Relaxed structures: MnFe8Pt2Pd

Shear strain was applied to MnFe8Pt2Pd between [001] and [010]. The strain is the decrease of the right angle between them, in hundredths of a radian. Indices refer to the conventional cell of the ordered crystal (Amm2). Only the atoms relaxed in the strained cells.

MnFe8Pt2Pd (Amm2), spin-polarized, not the ground state, relaxed in PBEsol:
{"group": "Amm2", "cell": {"a": 3.798, "b": 5.134, "c": 15.398}, "sites": [["Fe", "2a", 0, 0, 0.4997], ["Fe", "2a", 0, 0, 0.8335], ["Fe", "4e", 0.5, 0.2456, 0.7521], ["Fe", "4e", 0.5, 0.2463, 0.581], ["Fe", "4e", 0.5, 0.2487, 0.9167], ["Mn", "2a", 0, 0, 0.1669], ["Pd", "2a", 0, 0, 0.9996], ["Pt", "2a", 0, 0, 0.3346], ["Pt", "2a", 0, 0, 0.666]]}

MnFe8Pt2Pd (Amm2), +2.25% shear strain between [001] and [010], spin-polarized, not the ground state, relaxed in r2SCAN:
{"group": "Pm", "cell": {"a": 5.204, "b": 3.959, "c": 8.129, "beta": 107.37}, "sites": [["Fe", "1a", 0.5189, 0, 0.0001], ["Fe", "1a", 0.8602, 0, 0.6665], ["Fe", "1b", 0.2199, 0.5, 0.8457], ["Fe", "1b", 0.3135, 0.5, 0.1676], ["Fe", "1b", 0.4835, 0.5, 0.4992], ["Fe", "1b", 0.7088, 0.5, 0.8219], ["Fe", "1b", 0.7968, 0.5, 0.1536], ["Fe", "1b", 0.9791, 0.5, 0.5117], ["Mn", "1a", 0.1197, 0, 0.3335], ["Pd", "1a", 0.0156, 0, 0.9994], ["Pt", "1a", 0.3565, 0, 0.6679], ["Pt", "1a", 0.6274, 0, 0.3328]]}

MnFe8Pt2Pd (Amm2), +2.25% shear strain between [001] and [010], spin-polarized, not the ground state, relaxed in PBEsol:
{"group": "Pm", "cell": {"a": 5.134, "b": 3.798, "c": 8.061, "beta": 107.27}, "sites": [["Fe", "1a", 0.5011, 0, 0.9994], ["Fe", "1a", 0.8327, 0, 0.6671], ["Fe", "1b", 0.1668, 0.5, 0.834], ["Fe", "1b", 0.3358, 0.5, 0.1613], ["Fe", "1b", 0.5034, 0.5, 0.503], ["Fe", "1b", 0.669, 0.5, 0.8329], ["Fe", "1b", 0.8292, 0.5, 0.1627], ["Fe", "1b", 0.9956, 0.5, 0.5053], ["Mn", "1a", 0.1663, 0, 0.3338], ["Pd", "1a", 0.0008, 0, 0.9993], ["Pt", "1a", 0.3337, 0, 0.6691], ["Pt", "1a", 0.6657, 0, 0.3321]]}

MnFe8Pt2Pd (Amm2), +4.5% shear strain between [001] and [010], spin-polarized, not the ground state, relaxed in r2SCAN:
{"group": "Pm", "cell": {"a": 5.205, "b": 3.959, "c": 8.074, "beta": 106.21}, "sites": [["Fe", "1a", 0.518, 0, 0.0002], ["Fe", "1a", 0.8593, 0, 0.6664], ["Fe", "1b", 0.2175, 0.5, 0.8449], ["Fe", "1b", 0.313, 0.5, 0.1677], ["Fe", "1b", 0.485, 0.5, 0.4994], ["Fe", "1b", 0.7079, 0.5, 0.8218], ["Fe", "1b", 0.7973, 0.5, 0.1545], ["Fe", "1b", 0.9812, 0.5, 0.5121], ["Mn", "1a", 0.1214, 0, 0.3332], ["Pd", "1a", 0.0142, 0, 0.9988], ["Pt", "1a", 0.3558, 0, 0.6674], ["Pt", "1a", 0.6294, 0, 0.3338]]}

MnFe8Pt2Pd (Amm2), +4.5% shear strain between [001] and [010], spin-polarized, not the ground state, relaxed in PBEsol:
{"group": "Pm", "cell": {"a": 5.135, "b": 3.798, "c": 8.008, "beta": 106.1}, "sites": [["Fe", "1a", 0.5027, 0, 0.9995], ["Fe", "1a", 0.8323, 0, 0.667], ["Fe", "1b", 0.1687, 0.5, 0.8347], ["Fe", "1b", 0.3367, 0.5, 0.161], ["Fe", "1b", 0.5003, 0.5, 0.5019], ["Fe", "1b", 0.6704, 0.5, 0.8321], ["Fe", "1b", 0.8304, 0.5, 0.1632], ["Fe", "1b", 0.9934, 0.5, 0.5064], ["Mn", "1a", 0.1652, 0, 0.3337], ["Pd", "1a", 0.0019, 0, 0.9992], ["Pt", "1a", 0.3331, 0, 0.6692], ["Pt", "1a", 0.665, 0, 0.3321]]}

MnFe8Pt2Pd (Amm2), +6.75% shear strain between [001] and [010], spin-polarized, not the ground state, relaxed in r2SCAN:
{"group": "Pm", "cell": {"a": 5.206, "b": 3.959, "c": 8.02, "beta": 105.03}, "sites": [["Fe", "1a", 0.5124, 0, 0.9993], ["Fe", "1a", 0.8243, 0, 0.6665], ["Fe", "1b", 0.1692, 0.5, 0.8346], ["Fe", "1b", 0.3437, 0.5, 0.1561], ["Fe", "1b", 0.4878, 0.5, 0.4996], ["Fe", "1b", 0.6721, 0.5, 0.8322], ["Fe", "1b", 0.8424, 0.5, 0.166], ["Fe", "1b", 0.984, 0.5, 0.5109], ["Mn", "1a", 0.1639, 0, 0.3343], ["Pd", "1a", 0.0077, 0, 0.9975], ["Pt", "1a", 0.3292, 0, 0.6721], ["Pt", "1a", 0.6633, 0, 0.3307]]}

MnFe8Pt2Pd (Amm2), +6.75% shear strain between [001] and [010], spin-polarized, not the ground state, relaxed in PBEsol:
{"group": "Pm", "cell": {"a": 5.136, "b": 3.798, "c": 7.954, "beta": 104.93}, "sites": [["Fe", "1a", 0.503, 0, 0.9996], ["Fe", "1a", 0.8313, 0, 0.6669], ["Fe", "1b", 0.1679, 0.5, 0.8345], ["Fe", "1b", 0.3383, 0.5, 0.1602], ["Fe", "1b", 0.4991, 0.5, 0.5015], ["Fe", "1b", 0.6699, 0.5, 0.8325], ["Fe", "1b", 0.8326, 0.5, 0.1639], ["Fe", "1b", 0.9923, 0.5, 0.5068], ["Mn", "1a", 0.1657, 0, 0.3337], ["Pd", "1a", 0.0023, 0, 0.9991], ["Pt", "1a", 0.3321, 0, 0.6692], ["Pt", "1a", 0.6655, 0, 0.3321]]}
